Relaxed structures: PtS2

A uniaxial stress strained PtS2 along [11-20]. Positive strain is tensile. The atoms and the rest of the lattice relaxed, so that the only stress is the imposed one.

PtS2 (P-3m1), -0.5% uniaxial strain along [11-20], relaxed in PBE+D3(BJ) (VASP):
{"group": "C2/m", "cell": {"a": 6.208, "b": 3.561, "c": 4.683, "beta": 90.21}, "sites": [["Pt", "2a", 0, 0, 0], ["S", "4i", 0.1666, 0.5, 0.7419]]}

PtS2 (P-3m1), -1% uniaxial strain along [11-20], relaxed in PBE+D3(BJ) (VASP):
{"group": "C2/m", "cell": {"a": 6.217, "b": 3.543, "c": 4.699, "beta": 90.42}, "sites": [["Pt", "2a", 0, 0, 0], ["S", "4i", 0.1665, 0.5, 0.742]]}

PtS2 (P-3m1), -1.5% uniaxial strain along [11-20], relaxed in PBE+D3(BJ) (VASP):
{"group": "C2/m", "cell": {"a": 6.226, "b": 3.526, "c": 4.715, "beta": 90.64}, "sites": [["Pt", "2a", 0, 0, 0], ["S", "4i", 0.1665, 0.5, 0.7421]]}

PtS2 (P-3m1), -1.5% uniaxial strain along [11-20], other dimensions held, relaxed in PBE+D3(BJ) (VASP):
{"group": "C2/m", "cell": {"a": 6.199, "b": 3.526, "c": 4.668, "beta": 90.0}, "sites": [["Pt", "2a", 0, 0, 0], ["S", "4i", 0.1679, 0.5, 0.7391]]}
